Crystal record: PbHgS2 (C2/m)

This crystal was modelled from PbHgTe2 (C2/m; itself made from PbTe by substitution) by replacing Te by S.

Method
Structure relaxed by r2SCAN in the program VASP. Relaxed separately: PBEsol (Quantum ESPRESSO) and the machine-learned potential MACE-MPA-0.

Computing times, on virtual CPUs of a shared AMD EPYC server
Method | k-points | One run
r2SCAN (VASP) | 9×9×5 | not given
r2SCAN (GPAW) | 9×9×5 | 11 min on 8 CPUs
PBEsol (Quantum ESPRESSO) | 9×9×5 | not given
r2SCAN-L (VASP) | 9×9×5 | not given
HSE06 (VASP) | 8×8×4 | not given
MACE-MPA-0 | n/a | under 1 s on 1 CPU
One run is the wall time to compute the 8-atom cell from scratch, at fixed geometry with those k-points, plus any analysis of its bands, orbitals and charges, which differs between methods. HSE06 (VASP) takes its exact exchange from every second k-point along each axis.

A machine-learned potential finds that this structure, once disturbed, distorts and gains at least 78 meV per atom. The formation energy's elemental references include the S8 molecule. The density of states is a broadened average over interpolated bands, and can be 20% or more from the value at the Fermi level itself.

Structure
The crystal is monoclinic (C2/m). Its primitive cell in fractional coordinates:
a, b, c = 7.016, 7.016, 7.072 Å; α, β, γ = 97.5°, 97.5°, 33.51°
S 0.7382 0.7382 0.7654
S 0.5 0.5 0
S 0.2618 0.2618 0.2346
S 0 0 0.5
Hg 0.8762 0.8762 0.1213
Hg 0.1238 0.1238 0.8787
Pb 0.6275 0.6275 0.3708
Pb 0.3725 0.3725 0.6292

Properties
Formation energy (eV/atom): r2SCAN gives −0.349, PBEsol gives −0.300, MACE-MPA-0 gives −0.237
Volume per atom (Å³): r2SCAN gives 23.80, PBEsol gives 22.84, MACE-MPA-0 gives 24.18
Bulk modulus (GPa): MACE-MPA-0 gives 55
Density of states at E_F (states/eV per atom): r2SCAN gives 0.04, PBEsol gives 0.10

It has no band gap in r2SCAN, and the states at the Fermi level are mainly S p. In GPAW, r2SCAN gives a formation energy of −0.394 eV/atom.

Stability
At 0 K, MACE-MPA-0 finds it unstable, with imaginary vibration at the zone centre (down to 133i cm⁻¹).